Relaxed structures: YScCu

One point defect at a time was put into YScCu: Sc vacancy; Cu vacancy (3-fold site); Y vacancy. The perfect cell has 27 atoms. Its lattice was held, and the atoms relaxed.

YScCu (P31m), relaxed in r2SCAN:
{"group": "P31m", "cell": {"a": 6.991, "c": 4.746}, "sites": [["Cu", "1a", 0, 0, 0.9998], ["Cu", "2b", "1/3", "2/3", 0.4997], ["Sc", "3c", 0, 0.7349, 0.5001], ["Y", "3c", 0, 0.4017, 0.0001]]}

YScCu (P31m), relaxed in PBEsol:
{"group": "P31m", "cell": {"a": 6.928, "c": 4.655}, "sites": [["Cu", "1a", 0, 0, 0], ["Cu", "2b", "1/3", "2/3", 0.4996], ["Sc", "3c", 0, 0.7374, 0.5002], ["Y", "3c", 0, 0.4037, 0.0001]]}

YScCu (P31m), relaxed in r2SCAN+D3(BJ):
{"group": "P31m", "cell": {"a": 6.942, "c": 4.712}, "sites": [["Cu", "1a", 0, 0, 0.9998], ["Cu", "2b", "1/3", "2/3", 0.4998], ["Sc", "3c", 0, 0.7353, 0.5001], ["Y", "3c", 0, 0.4025, 0.0001]]}

A neutral Sc vacancy in YScCu (P31m), 27-atom cell, relaxed in r2SCAN:
26
Lattice="6.9908 0 4.7463 -3.4954 6.0542 4.7463 -3.4954 -6.0542 4.7463" pbc="T T T"
Sc -0.903 -1.488 2.35
Sc 1.741 0.038 2.35
Y -2.042 3.537 4.624
Y -2.122 -3.6 4.744
Y -2.764 0.024 4.735
Y 4.179 0.038 4.744
Y 1.362 2.406 4.735
Y 1.395 -2.416 4.752
Cu 0.033 -0.058 4.889
Sc 2.57 -4.452 7.093
Cu -0.037 -4.054 7.139
Cu -3.511 -2.093 7.109
Cu 3.529 -1.995 7.139
Sc -5.122 0.003 7.1
Sc -0.946 1.639 7.15
Cu 3.568 1.995 7.109
Cu -3.517 2.072 7.114
Cu -0.036 4.082 7.114
Sc 2.558 4.437 7.1
Sc -0.93 -1.585 7.162
Sc 1.837 0.013 7.162
Y -2.844 -0.001 9.5
Cu 0.002 -0.004 9.491
Y 1.423 2.463 9.5
Y 1.444 -2.502 9.61
Cu 0.052 -0.09 14.1

A neutral Sc vacancy in YScCu (P31m), 27-atom cell, relaxed in PBEsol:
26
Lattice="6.9278 0 4.655 -3.4639 5.9997 4.655 -3.4639 -5.9997 4.655" pbc="T T T"
Sc -0.894 -1.461 2.309
Sc 1.712 0.044 2.309
Y -2.015 3.49 4.548
Y -2.097 -3.562 4.644
Y -2.759 0.025 4.647
Y 4.133 0.035 4.644
Y 1.358 2.401 4.647
Y 1.383 -2.395 4.667
Cu 0.025 -0.044 4.783
Sc 2.555 -4.426 6.947
Cu -0.034 -4.003 7.001
Cu -3.498 -2.123 6.968
Cu 3.484 -1.972 7.001
Sc -0.938 -1.548 7.015
Sc -5.084 -0.018 6.967
Sc 1.81 0.038 7.015
Sc -0.937 1.622 7.027
Cu 3.588 1.968 6.968
Cu -3.495 2.051 6.98
Cu -0.029 4.053 6.98
Sc 2.557 4.394 6.967
Y -2.83 -0.005 9.325
Cu 0.005 -0.009 9.309
Y 1.419 2.448 9.325
Y 1.438 -2.49 9.404
Cu 0.053 -0.091 13.838

A neutral Sc vacancy in YScCu (P31m), 27-atom cell, relaxed in r2SCAN+D3(BJ):
26
Lattice="6.9417 0 4.7124 -3.4708 6.0117 4.7124 -3.4708 -6.0117 4.7124" pbc="T T T"
Sc -0.905 -1.456 2.337
Sc 1.713 0.056 2.337
Y -2.025 3.508 4.608
Y -2.108 -3.573 4.703
Y 1.383 -2.395 4.728
Y -2.75 0.032 4.701
Y 4.148 0.039 4.703
Y 1.347 2.397 4.701
Cu 0.028 -0.049 4.848
Sc 2.562 -4.437 7.033
Sc -5.07 -0.022 7.049
Sc 2.554 4.38 7.049
Cu -0.034 -4.011 7.083
Cu -3.514 -2.144 7.056
Cu 3.491 -1.976 7.083
Sc -0.95 -1.563 7.105
Sc 1.828 0.042 7.105
Sc -0.944 1.636 7.116
Cu 3.614 1.971 7.056
Cu -3.503 2.061 7.069
Cu -0.033 4.064 7.069
Y -2.831 -0.003 9.441
Cu 0.004 -0.008 9.423
Y 1.418 2.45 9.441
Y 1.436 -2.487 9.514
Cu 0.053 -0.092 14.002

A neutral Cu vacancy (3-fold site) in YScCu (P31m), 27-atom cell, relaxed in r2SCAN:
{"group": "R3", "cell": {"a": 12.108, "c": 14.239}, "sites": [["Cu", "3a", 0, 0, 0.5056], ["Cu", "3a", 0, 0, 0.8303], ["Cu", "9b", 0.0049, 0.3373, 0.0001], ["Cu", "9b", 0.0121, 0.6729, 0.8319], ["Sc", "9b", 0.1692, 0.417, 0.4985], ["Sc", "9b", 0.1785, 0.4163, 0.1726], ["Sc", "9b", 0.197, 0.4609, 0.8293], ["Y", "9b", 0.0647, 0.8662, 0.3409], ["Y", "9b", 0.0687, 0.8608, 0.9882], ["Y", "9b", 0.0693, 0.865, 0.6709]]}

A neutral Cu vacancy (3-fold site) in YScCu (P31m), 27-atom cell, relaxed in PBEsol:
{"group": "R3", "cell": {"a": 11.999, "c": 13.965}, "sites": [["Cu", "3a", 0, 0, 0.1638], ["Cu", "3a", 0, 0, 0.8391], ["Cu", "9b", 0.0057, 0.3369, 0.3334], ["Cu", "9b", 0.0121, 0.6734, 0.1653], ["Sc", "9b", 0.1678, 0.4167, 0.8316], ["Sc", "9b", 0.1772, 0.4159, 0.5056], ["Sc", "9b", 0.1945, 0.4592, 0.1632], ["Y", "9b", 0.0636, 0.8655, 0.6742], ["Y", "9b", 0.0667, 0.8603, 0.322], ["Y", "9b", 0.0684, 0.8644, 0.0038]]}

A neutral Cu vacancy (3-fold site) in YScCu (P31m), 27-atom cell, relaxed in r2SCAN+D3(BJ):
{"group": "R3", "cell": {"a": 12.023, "c": 14.137}, "sites": [["Cu", "3a", 0, 0, 0.5058], ["Cu", "3a", 0, 0, 0.8302], ["Cu", "9b", 0.0055, 0.3374, 0], ["Cu", "9b", 0.0126, 0.6732, 0.8319], ["Sc", "9b", 0.1687, 0.4168, 0.4984], ["Sc", "9b", 0.1785, 0.4163, 0.1727], ["Sc", "9b", 0.1972, 0.4622, 0.8293], ["Y", "9b", 0.0639, 0.8658, 0.3409], ["Y", "9b", 0.068, 0.8607, 0.9883], ["Y", "9b", 0.0691, 0.8648, 0.6709]]}

A neutral Y vacancy in YScCu (P31m), 27-atom cell, relaxed in r2SCAN:
26
Lattice="6.9908 0 4.7463 -3.4954 6.0542 4.7463 -3.4954 -6.0542 4.7463" pbc="T T T"
Sc -1.122 1.943 2.09
Sc -0.874 -1.491 2.368
Sc 1.729 0.012 2.368
Y -2.029 -3.582 4.718
Y 1.424 -2.466 4.719
Y 4.117 -0.034 4.718
Cu 0.043 -0.075 4.804
Y -2.72 -0.028 4.752
Y 1.385 2.342 4.752
Y -2.078 3.599 4.76
Cu -0.063 -4.178 7.059
Cu 3.649 -2.035 7.059
Sc -0.907 1.572 7.149
Cu -3.519 2.017 7.111
Cu 0.013 4.056 7.111
Sc 2.495 -4.322 7.25
Cu -3.309 -1.92 7.226
Cu 3.318 1.906 7.226
Sc -0.751 -1.682 7.259
Sc 1.832 -0.191 7.259
Cu 3.485 -6.036 9.465
Y -2.859 -0.011 9.496
Cu -0.052 0.09 9.5
Y 1.439 2.47 9.496
Sc -0.873 -1.585 11.763
Sc 1.809 -0.037 11.763

A neutral Y vacancy in YScCu (P31m), 27-atom cell, relaxed in PBEsol:
26
Lattice="6.9278 0 4.655 -3.4639 5.9997 4.655 -3.4639 -5.9997 4.655" pbc="T T T"
Sc -1.089 1.887 2.063
Sc -0.858 -1.475 2.318
Sc 1.707 0.006 2.318
Y -2.004 -3.539 4.634
Y 1.416 -2.452 4.63
Y 4.067 -0.034 4.634
Cu 0.037 -0.064 4.704
Y -2.704 -0.022 4.656
Y 1.371 2.331 4.656
Y -2.054 3.558 4.665
Cu -0.06 -4.136 6.93
Cu 3.612 -2.016 6.93
Sc -0.896 1.551 7.007
Cu -3.489 1.999 6.973
Cu 0.013 4.021 6.973
Sc 2.485 -4.303 7.114
Cu -3.281 -1.905 7.078
Sc -0.741 -1.65 7.121
Sc 1.799 -0.183 7.121
Cu 3.29 1.889 7.078
Y -2.844 -0.009 9.314
Cu -0.059 0.102 9.328
Y 1.43 2.458 9.314
Sc -0.86 -1.563 11.538
Sc 1.783 -0.037 11.538
Cu -0.004 0.006 13.93

A neutral Y vacancy in YScCu (P31m), 27-atom cell, relaxed in r2SCAN+D3(BJ):
26
Lattice="6.9417 0 4.7124 -3.4708 6.0117 4.7124 -3.4708 -6.0117 4.7124" pbc="T T T"
Sc -1.132 1.961 2.032
Sc -0.864 -1.469 2.35
Sc 1.704 0.014 2.35
Y -2.007 -3.548 4.685
Y 1.42 -2.459 4.69
Y -2.702 -0.03 4.716
Y 4.076 -0.036 4.685
Y 1.377 2.325 4.716
Y -2.06 3.568 4.717
Cu 0.047 -0.082 4.775
Cu -0.061 -4.156 7.018
Cu 3.629 -2.025 7.018
Sc -0.901 1.56 7.096
Cu -3.496 2.007 7.059
Cu 0.01 4.031 7.059
Sc 2.475 -4.287 7.221
Cu -3.277 -1.902 7.169
Sc -0.732 -1.676 7.222
Sc 1.817 -0.204 7.222
Cu 3.286 1.887 7.169
Cu 3.46 -5.993 9.396
Y -2.844 -0.013 9.43
Cu -0.05 0.086 9.435
Y 1.433 2.456 9.43
Sc -0.863 -1.574 11.67
Sc 1.795 -0.04 11.67
